YRhAuCu (Pmmm)

YRhAuCu was built from YRhAuAg (Pmmm) by replacing Ag by Cu.

Structure relaxed by r2SCAN in a DFT program. Relaxed separately: the hybrid HSE06.

Computing times, on virtual CPUs of a shared AMD EPYC server
Method | k-points | One run
r2SCAN | 10×10×9 | 68 s on 1 CPU
r2SCAN+SOC | 10×10×9 | 73 s on 2 CPUs
HSE06 | 8×8×7 | 49 s on 4 CPUs
One run is the wall time to compute the 4-atom cell from scratch, at fixed geometry with those k-points, plus any analysis of its bands, orbitals and charges, which differs between methods.

The plasma energy is the unscreened one, from the bands' slopes on the Fermi surface, which was sampled on a fine grid of its own, and not on the k-mesh. It is not the plasmon's energy, which is shifted by transitions between bands. Among metals that have been measured, Drude fits to optical data mostly come within 10% of such values for simple and noble metals. They are up to about 40% lower for transition metals and their compounds, and lower still for strongly correlated ones. The mean over directions is a root mean square. Spin-orbit coupling can matter with Au: in tests on metals with 5d elements, it lowered the plasma energy by 5% typically and 17% at most. The resistivity is only the part that phonons cause in a perfect, ordered crystal, by the Boltzmann equation with harmonic phonons and no thermal expansion. In tests, half of 74 compounds measured 1.1 to 2 times r2SCAN's value, or 1.2 to 2.1 times PBEsol's, in part from their defects. A quarter measured more, carbides often several times as much, and a few about a third less than was computed. Spin-orbit coupling is left out, and can matter with Au: in tests with Ta, W, Re, Ir and Pt, leaving it out put the resistivity 4 to 36% low. The mean over directions is the inverse of the mean conductivity, and is near a polycrystal's value. HSE06 tends to make a metal's bands too wide and its moments too large, so a GGA is often nearer to measurement.

data_YRhAuCu
_symmetry_space_group_name_H-M 'Pmmm'
_symmetry_Int_Tables_number 47
_cell_length_a 3.932
_cell_length_b 3.969
_cell_length_c 4.33
_cell_angle_alpha 90
_cell_angle_beta 90
_cell_angle_gamma 90
loop_
_atom_site_label
_atom_site_fract_x
_atom_site_fract_y
_atom_site_fract_z
Y1 0 0 0
Rh1 0.5 0.5 0
Cu1 0 0.5 0.5
Au1 0.5 0 0.5

Property | r2SCAN | HSE06
Formation energy (eV/atom) | −0.564 | −0.641
Volume per atom (Å³) | 16.89 | 16.96
Resistivity from phonons at 300 K (mean over directions), in μΩ cm | 7.65 | n/a
Drude plasma energy (mean over directions), in eV | 3.48 | n/a

It has no band gap in r2SCAN. It has none in HSE06 either.

At 0 K, r2SCAN finds no imaginary vibration in a supercell of 108 atoms.